Trigonal MgGePAs from first principles

This crystal was built from MgGePSb (R3m; itself made from InP by substitution) by replacing Sb by As.

VASP relaxed the cell in PBE, with PBE PAW potentials (Mg, P, Ge_d, As), a 500 eV cutoff, Gaussian smearing of 0.1 eV. A copy was also relaxed with the machine-learned potential PET-OMAD-S.

Computing times, on virtual CPUs of a shared server
Method | k-points | One run
PBE (VASP) | 10×10×10 | not given
r2SCAN (GPAW) | 10×10×10 | 14 min on 2 CPUs
PET-OMAD-S | n/a | under 1 s on 1 CPU
One run is the wall time to compute the 4-atom cell from scratch, at fixed geometry with those k-points, plus any analysis of its bands, orbitals and charges, which differs between methods.

The density of states is a broadened average over interpolated bands, and can be 20% or more from the value at the Fermi level itself. In a related crystal, the mean Fermi velocity still moved on a denser k-mesh. The formation energy's elemental references include orthorhombic P. The Fermi velocity is from interpolated bands, which at times puts it 10 to 20% too low.

Property | Method and value
Formation energy (eV/atom) | PBE gives −0.114, PET-OMAD-S gives −0.084
Volume per atom (Å³) | PBE gives 24.52, PET-OMAD-S gives 23.57
Density of states at E_F (states/eV per atom) | PBE gives 0.34
Mean Fermi velocity (10⁵ m/s) | PBE gives 3.2

It has no band gap in PBE.

At 0 K, PET-OMAD-S finds almost no stiffness against one strain.

The crystal is trigonal, R3m (No. 160, hexagonal axes), with a = 4.080 Å, c = 20.410 Å. Its sites are Mg 3a (0, 0, 0.4984); P 3a (0, 0, 0.6262); Ge 3a (0, 0, 0.0045); As 3a (0, 0, 0.1209).